Tetragonal LaCuHf2O6 from first principles

This crystal was built from LaAgTi2O6 (P4/mmm; itself made from SrTiO3 by substitution) by replacing Ag by Cu, then replacing Ti by Hf.

Structure relaxed by PBE in a DFT program. Also run on that structure: the hybrid HSEsol. Relaxed separately: the machine-learned potential CHGNet 0.3.0 and r2SCAN+D3(BJ).

Computing times, on virtual CPUs of a shared Intel Xeon (Granite Rapids) server
Method | k-points | One run
PBE | 9×9×5 | 2.1 min on 1 CPU
r2SCAN+D3(BJ) | 9×9×5 | 1.9 min on 4 CPUs
HSEsol | 5×5×3 | 3.3 min on 2 CPUs
CHGNet 0.3.0 | n/a | 1.1 s on 1 CPU
One run is the wall time to compute the 10-atom cell from scratch, at fixed geometry with those k-points, plus any analysis of its bands, orbitals and charges, which differs between methods.

A machine-learned potential finds that this structure, once disturbed, distorts and gains at least 165 meV per atom.

The crystal is tetragonal (P4/mmm). Its primitive cell in POSCAR format:
LaCuHf2O6
1.0
-4.0633 0 0
0 -4.0633 0
0 0 8.3583
O Hf Cu La
6 2 1 1
Direct
0 0.5 0.2835
0.5 0 0.2835
0.5 0.5 0
0 0.5 0.7165
0.5 0 0.7165
0.5 0.5 0.5
0.5 0.5 0.245
0.5 0.5 0.755
0 0 0
0 0 0.5

Property | Method and value
Band gap (eV) | PBE gives 0.80, HSEsol gives 2.62, r2SCAN+D3(BJ) gives 1.24
Formation energy (eV/atom) | PBE gives −2.778, r2SCAN+D3(BJ) gives −3.088
Volume per atom (Å³) | PBE gives 13.80, CHGNet 0.3.0 gives 13.69, r2SCAN+D3(BJ) gives 13.41
Bulk modulus (GPa) | PBE gives 167, CHGNet 0.3.0 gives 175
Harmonic-mean electron mass (m_e) | PBE gives 0.419
Shear modulus (GPa) | PBE gives 54, CHGNet 0.3.0 gives 43
Debye temperature from elasticity (K) | PBE gives 365, CHGNet 0.3.0 gives 327

In PBE the gap is indirect; the valence edge is mainly Cu d.

At 0 K, PBE finds it unstable, with imaginary vibration at the zone centre (down to 137i cm⁻¹).